Relaxed structures: Li3PS2Se2

One point defect at a time was put into Li3PS2Se2: Li vacancy (site 1 of 2); Se vacancy; Cu interstitial. The perfect cell has 32 atoms. Its lattice was held, and the atoms relaxed.

Li3PS2Se2 (C2), relaxed in PBEsol:
{"group": "C2", "cell": {"a": 11.494, "b": 5.727, "c": 5.747, "beta": 118.8}, "sites": [["Li", "2b", 0, 0.4898, 0.5], ["Li", "4c", 0.2485, 0.9911, 0.7753], ["P", "2a", 0, 0.0151, 0], ["S", "4c", 0.1139, 0.2192, 0.8938], ["Se", "4c", 0.1301, 0.7872, 0.3386]]}

A neutral Li vacancy (site 1 of 2) in Li3PS2Se2 (C2), 32-atom cell, spin-polarized, relaxed in PBEsol:
{"group": "C2", "cell": {"a": 11.494, "b": 11.454, "c": 11.494, "beta": 118.8}, "sites": [["Li", "2a", 0, 0.0044, 0], ["Li", "2a", 0, 0.5004, 0], ["Li", "2b", 0, 0.2562, 0.5], ["Li", "4c", 0.1264, 0.7445, 0.2589], ["Li", "4c", 0.1323, 0.0042, 0.7458], ["Li", "4c", 0.1344, 0.5015, 0.7503], ["Li", "4c", 0.1429, 0.2457, 0.2474], ["P", "4c", 0.2373, 0.497, 0.5045], ["P", "4c", 0.2495, 0.7421, 0.0051], ["S", "4c", 0.1978, 0.6396, 0.1207], ["S", "4c", 0.2001, 0.1364, 0.1083], ["S", "4c", 0.202, 0.3837, 0.6225], ["S", "4c", 0.2405, 0.9153, 0.6394], ["Se", "4c", 0.0645, 0.6197, 0.4136], ["Se", "4c", 0.0743, 0.3503, 0.8666], ["Se", "4c", 0.082, 0.8566, 0.8744], ["Se", "4c", 0.0856, 0.1054, 0.3724]]}

A neutral Se vacancy in Li3PS2Se2 (C2), 32-atom cell, relaxed in PBEsol:
31
Lattice="-2.8117 5.7269 5.0124 2.8117 5.7269 -5.0124 -6.0753 0 -9.7577" pbc="T T T"
Li -4.677 8.587 -12.149
Li -2.404 5.705 -11.143
Se -4.405 6.884 -10.135
P -6.075 11.375 -9.749
Se -1.826 4.032 -9.417
Li -3.884 2.983 -8.404
Li -3.911 8.596 -8.362
S -5.721 4.42 -8.052
S -5.713 10.183 -8.117
Li -1.656 5.81 -7.448
S -3.461 1.582 -6.505
S -3.315 7.357 -6.457
Li -5.111 5.8 -6.244
Se -1.306 4.094 -5.346
Se -7.092 6.933 -5.121
P -3.024 2.79 -4.893
P -2.702 8.659 -4.911
Se 1.052 6.927 -4.531
Se -4.794 4.065 -4.447
Li -0.865 5.687 -3.497
S -2.601 1.621 -3.241
Li -4.6 6.45 -3.177
S -2.43 7.409 -3.233
Li 1.367 2.878 -2.469
S -0.477 4.377 -1.564
S -0.421 10.194 -1.631
Li -2.346 2.925 -1.276
Li -2.142 8.577 -1.227
P -0.065 5.576 0.059
Se -1.832 6.836 0.515
Li -3.849 5.594 1.331
